Relaxed structures: Ga4Al3SbAs6

Shear strain was applied to Ga4Al3SbAs6 between [11-20] and [0001]. The strain is the decrease of the right angle between them, in hundredths of a radian. Indices refer to the conventional cell of the ordered crystal (R3m). Only the atoms relaxed in the strained cells.

Ga4Al3SbAs6 (R3m), relaxed in SG4 (VASP):
{"group": "R3m", "cell": {"a": 4.05, "c": 69.53}, "sites": [["Al", "3a", 0, 0, 0.3185], ["Al", "3a", 0, 0, 0.7519], ["Al", "3a", 0, 0, 0.8919], ["As", "3a", 0, 0, 0.1433], ["As", "3a", 0, 0, 0.2833], ["As", "3a", 0, 0, 0.4299], ["As", "3a", 0, 0, 0.5699], ["As", "3a", 0, 0, 0.7166], ["As", "3a", 0, 0, 0.8566], ["Ga", "3a", 0, 0, 0.0385], ["Ga", "3a", 0, 0, 0.1785], ["Ga", "3a", 0, 0, 0.4652], ["Ga", "3a", 0, 0, 0.6052], ["Sb", "3a", 0, 0, 0.0007]]}

Ga4Al3SbAs6 (R3m), +0.75% shear strain between [11-20] and [0001], relaxed in HSE06 (VASP):
14
Lattice="2.0318 0.0076 3.5191 2.0318 0.0076 -3.5191 -1.9446 23.2376 1.173" pbc="T T T"
Ga 2.049 4.286 -1.173
As 2.06 6.751 -1.173
Al 0.028 7.531 0
As 0.041 9.991 0
Al 0.061 17.308 0
As 0.072 19.769 0.001
Al 2.034 1.027 1.173
As 2.049 3.482 1.173
Ga 2.073 10.803 1.173
As 2.082 13.262 1.173
Ga 2.103 20.582 1.174
Sb -1.941 23.208 1.173
Ga 0.05 14.054 2.346
As 0.061 16.52 2.346

Ga4Al3SbAs6 (R3m), +0.75% shear strain between [11-20] and [0001], relaxed in PBEsol (VASP):
14
Lattice="2.0294 0.0076 3.5151 2.0294 0.0076 -3.5151 -1.9424 23.2164 1.1717" pbc="T T T"
Ga 2.048 4.289 -1.172
As 2.058 6.747 -1.172
Al 0.028 7.53 0
As 0.042 9.991 0
Al 0.06 17.286 0
As 0.07 19.749 0.001
Al 2.033 1.034 1.172
As 2.048 3.489 1.171
Ga 2.071 10.797 1.171
As 2.079 13.249 1.172
Ga 2.099 20.555 1.173
Sb -1.937 23.173 1.172
Ga 0.05 14.035 2.344
As 0.06 16.496 2.344

Ga4Al3SbAs6 (R3m), +0.75% shear strain between [11-20] and [0001], relaxed in r2SCAN (VASP):
14
Lattice="2.0309 0.0076 3.5176 2.0309 0.0076 -3.5176 -1.9437 23.2244 1.1725" pbc="T T T"
Ga 2.048 4.29 -1.171
As 2.06 6.752 -1.173
Al 0.029 7.53 0
As 0.041 9.989 -0.001
Al 0.061 17.292 0
As 0.072 19.751 0
Al 2.035 1.03 1.172
As 2.048 3.483 1.173
Ga 2.072 10.801 1.171
As 2.079 13.254 1.174
Ga 2.103 20.566 1.172
Sb -1.938 23.19 1.172
Ga 0.048 14.043 2.347
As 0.061 16.507 2.345

Ga4Al3SbAs6 (R3m), +0.75% shear strain between [11-20] and [0001], relaxed in SG4 (VASP):
14
Lattice="2.0247 0.0076 3.5069 2.0247 0.0076 -3.5069 -1.9379 23.1664 1.169" pbc="T T T"
Ga 2.044 4.28 -1.17
As 2.054 6.735 -1.17
Al 0.029 7.515 -0.001
As 0.041 9.969 0
Al 0.059 17.248 0
As 0.069 19.705 0.001
Al 2.029 1.038 1.169
As 2.044 3.485 1.168
Ga 2.065 10.771 1.169
As 2.074 13.22 1.169
Ga 2.093 20.506 1.17
Sb -1.932 23.12 1.169
Ga 0.049 14.004 2.338
As 0.06 16.461 2.338

Ga4Al3SbAs6 (R3m), +1.5% shear strain between [11-20] and [0001], relaxed in HSE06 (VASP):
14
Lattice="2.0318 0.0152 3.5191 2.0318 0.0152 -3.5191 -1.8574 23.23 1.173" pbc="T T T"
Ga 2.067 4.294 -1.173
As 2.088 6.759 -1.173
Al 0.056 7.532 0
As 0.081 9.991 -0.001
Al 0.123 17.308 0
As 0.144 19.769 0.001
Al 2.037 1.035 1.173
As 2.067 3.489 1.173
Ga 2.113 10.81 1.172
As 2.132 13.27 1.173
Ga 2.175 20.589 1.174
Sb -1.85 23.201 1.173
Ga 0.1 14.054 2.346
As 0.123 16.52 2.346

Ga4Al3SbAs6 (R3m), +1.5% shear strain between [11-20] and [0001], relaxed in PBEsol (VASP):
14
Lattice="2.0294 0.0152 3.5151 2.0294 0.0152 -3.5151 -1.8553 23.2087 1.1717" pbc="T T T"
Ga 2.065 4.296 -1.172
As 2.086 6.755 -1.172
Al 0.056 7.53 0
As 0.082 9.991 0
Al 0.12 17.286 0
As 0.142 19.749 0.001
Al 2.037 1.042 1.172
As 2.066 3.496 1.171
Ga 2.111 10.804 1.171
As 2.129 13.256 1.172
Ga 2.171 20.562 1.173
Sb -1.846 23.165 1.172
Ga 0.099 14.035 2.343
As 0.121 16.496 2.343

Ga4Al3SbAs6 (R3m), +1.5% shear strain between [11-20] and [0001], relaxed in r2SCAN (VASP):
14
Lattice="2.0309 0.0152 3.5176 2.0309 0.0152 -3.5176 -1.8566 23.2168 1.1725" pbc="T T T"
Ga 2.066 4.298 -1.172
As 2.088 6.76 -1.173
Al 0.056 7.53 0
As 0.078 9.989 -0.002
Al 0.122 17.292 0
As 0.146 19.751 0
Al 2.039 1.038 1.173
As 2.066 3.491 1.173
Ga 2.108 10.809 1.171
As 2.128 13.262 1.174
Ga 2.177 20.573 1.172
Sb -1.846 23.182 1.172
Ga 0.097 14.043 2.346
As 0.122 16.507 2.345

Ga4Al3SbAs6 (R3m), +1.5% shear strain between [11-20] and [0001], relaxed in SG4 (VASP):
14
Lattice="2.0247 0.0152 3.5069 2.0247 0.0152 -3.5069 -1.851 23.1588 1.169" pbc="T T T"
Ga 2.062 4.288 -1.17
As 2.083 6.742 -1.17
Al 0.057 7.515 -0.001
As 0.082 9.969 0
Al 0.119 17.248 0
As 0.14 19.705 0.002
Al 2.032 1.045 1.169
As 2.063 3.492 1.168
Ga 2.105 10.779 1.169
As 2.123 13.227 1.169
Ga 2.163 20.514 1.171
Sb -1.839 23.113 1.169
Ga 0.097 14.004 2.338
As 0.12 16.461 2.338

Ga4Al3SbAs6 (R3m), +2.25% shear strain between [11-20] and [0001], relaxed in HSE06 (VASP):
14
Lattice="2.0318 0.0229 3.5191 2.0318 0.0229 -3.5191 -1.7702 23.2224 1.173" pbc="T T T"
Ga 2.084 4.302 -1.173
As 2.117 6.766 -1.173
Al 0.085 7.532 0
As 0.121 9.991 -0.001
Al 0.184 17.308 0
As 0.217 19.769 0.001
Al 2.039 1.043 1.173
As 2.084 3.497 1.173
Ga 2.152 10.818 1.172
As 2.182 13.277 1.173
Ga 2.247 20.597 1.174
Sb -1.759 23.193 1.173
Ga 0.15 14.054 2.346
As 0.184 16.52 2.346

Ga4Al3SbAs6 (R3m), +2.25% shear strain between [11-20] and [0001], relaxed in PBEsol (VASP):
14
Lattice="2.0294 0.0228 3.5151 2.0294 0.0228 -3.5151 -1.7682 23.2011 1.1717" pbc="T T T"
Ga 2.083 4.304 -1.172
As 2.114 6.763 -1.172
Al 0.083 7.53 0
As 0.122 9.991 0
Al 0.18 17.286 0
As 0.214 19.749 0.001
Al 2.041 1.05 1.172
As 2.084 3.504 1.171
Ga 2.151 10.812 1.172
As 2.179 13.264 1.172
Ga 2.242 20.57 1.173
Sb -1.753 23.158 1.171
Ga 0.148 14.035 2.343
As 0.182 16.496 2.343

Ga4Al3SbAs6 (R3m), +2.25% shear strain between [11-20] and [0001], relaxed in r2SCAN (VASP):
14
Lattice="2.0309 0.0228 3.5176 2.0309 0.0228 -3.5176 -1.7695 23.2092 1.1725" pbc="T T T"
Ga 2.084 4.306 -1.172
As 2.115 6.768 -1.173
Al 0.084 7.53 0
As 0.116 9.989 -0.002
Al 0.184 17.292 0
As 0.219 19.751 0
Al 2.044 1.045 1.173
As 2.084 3.498 1.173
Ga 2.146 10.817 1.171
As 2.178 13.269 1.173
Ga 2.25 20.581 1.173
Sb -1.753 23.175 1.173
Ga 0.147 14.043 2.346
As 0.184 16.506 2.345

Ga4Al3SbAs6 (R3m), +2.25% shear strain between [11-20] and [0001], relaxed in SG4 (VASP):
14
Lattice="2.0247 0.0228 3.5069 2.0247 0.0228 -3.5069 -1.7641 23.1512 1.169" pbc="T T T"
Ga 2.081 4.296 -1.17
As 2.111 6.75 -1.17
Al 0.085 7.515 -0.001
As 0.122 9.969 0
Al 0.179 17.248 0
As 0.211 19.705 0.002
Al 2.037 1.053 1.169
As 2.082 3.5 1.168
Ga 2.145 10.787 1.169
As 2.172 13.235 1.169
Ga 2.234 20.521 1.171
Sb -1.746 23.105 1.168
Ga 0.146 14.004 2.338
As 0.181 16.461 2.338
